Eu2SiN2O2 (P-3m1)

This crystal was modelled from Eu2CN2O2 (P-3m1) by replacing C by Si.

How was it computed?
Structure relaxed by PBEsol in the program VASP. Also run on that structure: TM (VASP). Relaxed separately: the machine-learned potential SevenNet-0.

Computing times, on virtual CPUs of a shared Intel Xeon server
Method | k-points | One run
PBEsol (VASP) | 12×12×5 | 3.7 min on 16 CPUs
TM (VASP) | 12×12×5 | 26 min on 4 CPUs
HSE06 (VASP) | 7×7×3 | 51 min on 16 CPUs
SevenNet-0 | n/a | under 1 s on 1 CPU
One run is the wall time to compute the 7-atom cell from scratch, at fixed geometry with those k-points, plus any analysis of its bands, orbitals and charges, which differs between methods.

PBEsol: Without U the 4f levels lie too near the Fermi level. TM: Without U the 4f levels lie too near the Fermi level. TM is Tao and Mo's meta-GGA, which comes from an expansion of the density matrix. The density of states is a broadened average over interpolated bands, and can be 20% or more from the value at the Fermi level itself. The spins were started parallel, and another order may lie lower.

What does the calculation predict?
Formation energy (eV/atom): PBEsol gives −1.624, SevenNet-0 gives −1.424
Spin moment per atom (μB): PBEsol gives 1.71, TM gives 1.71
Volume per atom (Å³): PBEsol gives 15.64, SevenNet-0 gives 16.56
Density of states at E_F (states/eV per atom): PBEsol gives 1.48, TM gives 1.06

It has no band gap in PBEsol, and the states at the Fermi level are mainly Eu f.

What is known of its stability?
At 0 K, SevenNet-0 finds almost no stiffness against one strain.

Where are the atoms?
The crystal is trigonal (P-3m1). Its primitive cell in extended XYZ format, in Å:
7
Lattice="3.7626 0 0 -1.8813 3.2585 0 0 0 8.9296" pbc="T T T"
Si 0 0 0
N 0 0 1.609
N 0 0 7.32
O 0 2.172 5.304
O 1.881 1.086 3.626
Eu 0 2.172 2.969
Eu 1.881 1.086 5.96